Relaxed structures: Sr2LaAg6

Films of Sr2LaAg6 with (10-10) faces were cut to different thicknesses. Each has the bulk's composition, and bare surfaces. Indices refer to the conventional cell of the ordered crystal (P6/mmm). On the hexagonal axes of the simpler crystal in which Sr and La aren't told apart, (10-10) is of the type {11-20}. The in-plane lattice was held at the bulk's, and all atoms relaxed.

Sr2LaAg6 (P6/mmm), relaxed in PBEsol:
{"group": "P6/mmm", "cell": {"a": 8.199, "c": 3.836}, "sites": [["Ag", "6k", 0, 0.332, 0.5], ["La", "1a", 0, 0, 0], ["Sr", "2c", "1/3", "2/3", 0]]}

The (10-10) surface of Sr2LaAg6 (P6/mmm), 7.1 Å film, relaxed in r2SCAN:
9
Lattice="3.9443 0 0 0 8.2682 0 0 0 17.7337" pbc="T T F"
Ag 1.972 2.78 6.512
Ag 1.972 5.488 6.512
Sr 0 0 6.647
Ag 1.972 1.385 8.867
La 0 4.134 8.867
Ag 1.972 6.883 8.867
Sr 0 0 11.086
Ag 1.972 2.78 11.222
Ag 1.972 5.488 11.222

The (10-10) surface of Sr2LaAg6 (P6/mmm), 7.1 Å film, relaxed in PBEsol:
9
Lattice="3.8358 0 0 0 8.1992 0 0 0 17.7337" pbc="T T F"
Ag 1.918 2.758 6.532
Ag 1.918 5.441 6.532
Sr 0 0 6.66
Ag 1.918 1.372 8.867
La 0 4.1 8.867
Ag 1.918 6.827 8.867
Sr 0 0 11.074
Ag 1.918 2.758 11.201
Ag 1.918 5.441 11.201

The (10-10) surface of Sr2LaAg6 (P6/mmm), 14.2 Å film, relaxed in r2SCAN:
18
Lattice="3.9443 0 0 0 8.2682 0 0 0 24.8344" pbc="T T F"
Ag 1.972 2.776 6.478
Ag 1.972 5.492 6.478
Sr 0 0 6.663
Ag 1.972 1.395 8.848
La 0 4.134 8.797
Ag 1.972 6.873 8.848
Sr 0 0 11.208
Ag 1.972 2.766 11.219
Ag 1.972 5.502 11.219
Ag 1.972 1.368 13.615
Sr 0 4.134 13.627
Ag 1.972 6.9 13.615
La 0 0 16.037
Ag 1.972 2.739 15.986
Ag 1.972 5.529 15.986
Sr 0 4.134 18.172
Ag 1.972 1.358 18.356
Ag 1.972 6.91 18.356

The (10-10) surface of Sr2LaAg6 (P6/mmm), 14.2 Å film, relaxed in PBEsol:
18
Lattice="3.8358 0 0 0 8.1992 0 0 0 24.8344" pbc="T T F"
Ag 1.918 2.755 6.528
Ag 1.918 5.444 6.528
Sr 0 0 6.702
La 0 4.1 8.828
Ag 1.918 1.383 8.876
Ag 1.918 6.816 8.876
Sr 0 0 11.219
Ag 1.918 2.743 11.227
Ag 1.918 5.456 11.227
Ag 1.918 1.357 13.607
Sr 0 4.1 13.615
Ag 1.918 6.843 13.607
La 0 0 16.006
Ag 1.918 2.717 15.958
Ag 1.918 5.482 15.958
Sr 0 4.1 18.132
Ag 1.918 1.344 18.307
Ag 1.918 6.855 18.307

The (10-10) surface of Sr2LaAg6 (P6/mmm), 21.3 Å film, relaxed in r2SCAN:
27
Lattice="3.9443 0 0 0 8.2682 0 0 0 31.935" pbc="T T F"
Ag 1.972 2.775 6.446
Ag 1.972 5.493 6.446
Sr 0 0 6.631
Ag 1.972 1.395 8.82
La 0 4.134 8.767
Ag 1.972 6.874 8.82
Sr 0 0 11.19
Ag 1.972 2.765 11.185
Ag 1.972 5.504 11.185
Ag 1.972 1.373 13.586
Sr 0 4.134 13.596
Ag 1.972 6.895 13.586
La 0 0 15.967
Ag 1.972 2.743 15.967
Ag 1.972 5.525 15.967
Ag 1.972 1.373 18.348
Sr 0 4.134 18.339
Ag 1.972 6.895 18.348
Sr 0 0 20.745
Ag 1.972 2.765 20.75
Ag 1.972 5.504 20.75
Ag 1.972 1.395 23.115
Ag 1.972 6.874 23.115
La 0 4.134 23.168
Sr 0 0 25.304
Ag 1.972 2.775 25.489
Ag 1.972 5.493 25.489

The (10-10) surface of Sr2LaAg6 (P6/mmm), 21.3 Å film, relaxed in PBEsol:
27
Lattice="3.8358 0 0 0 8.1992 0 0 0 31.935" pbc="T T F"
Ag 1.918 2.754 6.527
Ag 1.918 5.445 6.527
Sr 0 0 6.701
La 0 4.1 8.829
Ag 1.918 1.382 8.878
Ag 1.918 6.817 8.878
Sr 0 0 11.232
Ag 1.918 2.741 11.225
Ag 1.918 5.458 11.225
Ag 1.918 1.362 13.607
Sr 0 4.1 13.615
Ag 1.918 6.838 13.607
La 0 0 15.967
Ag 1.918 2.719 15.967
Ag 1.918 5.481 15.967
Ag 1.918 1.362 18.328
Sr 0 4.1 18.32
Ag 1.918 6.838 18.328
Sr 0 0 20.703
Ag 1.918 2.741 20.71
Ag 1.918 5.458 20.71
Ag 1.918 1.382 23.056
La 0 4.1 23.106
Ag 1.918 6.817 23.056
Sr 0 0 25.234
Ag 1.918 2.754 25.407
Ag 1.918 5.445 25.407
